BiTaSe4 (C2/m)

This crystal was built from BiTaS4 (C2/m) by replacing S by Se.

r2SCAN+D3(BJ): meta-GGA DFT (VASP), gave the structure
rev-vdW-DF2: plane-wave DFT (VASP), relaxed for itself

Computing times, on virtual CPUs of a shared Intel Xeon server
Method | k-points | One run
r2SCAN+D3(BJ) (VASP) | 10×6×10 | 3.5 min on 6 CPUs
rev-vdW-DF2 (VASP) | 10×6×10 | 2.2 min on 8 CPUs
MS0 (VASP) | 10×6×10 | 4.8 min on 4 CPUs
HSE06+D3(BJ) (VASP) | 10×6×10 | 81 min on 16 CPUs
One run is the wall time to compute the 6-atom cell from scratch, at fixed geometry with those k-points, plus any analysis of its bands, orbitals and charges, which differs between methods. HSE06+D3(BJ) (VASP) takes its exact exchange from every second k-point along each axis.

The density of states is a broadened average over interpolated bands, and can be 20% or more from the value at the Fermi level itself.

data_BiTaSe4
_symmetry_space_group_name_H-M 'C2/m'
_symmetry_Int_Tables_number 12
_cell_length_a 13.753
_cell_length_b 3.782
_cell_length_c 6.957
_cell_angle_alpha 90
_cell_angle_beta 118.48
_cell_angle_gamma 90
loop_
_atom_site_label
_atom_site_fract_x
_atom_site_fract_y
_atom_site_fract_z
Se1 0.1252 0 0.7652
Se2 0.6302 0 0.3331
Ta1 0 0.5 0.5
Bi1 0 0 0

Method | Formation energy (eV/atom) | Volume per atom (Å³) | Density of states at E_F (states/eV per atom)
r2SCAN+D3(BJ) | −0.604 | 26.50 | 0.11
rev-vdW-DF2 | −0.500 | 26.22 | 0.20

It has no band gap in r2SCAN+D3(BJ), and the states at the Fermi level are mainly Ta d and Se p. It has none in HSE06+D3(BJ) either.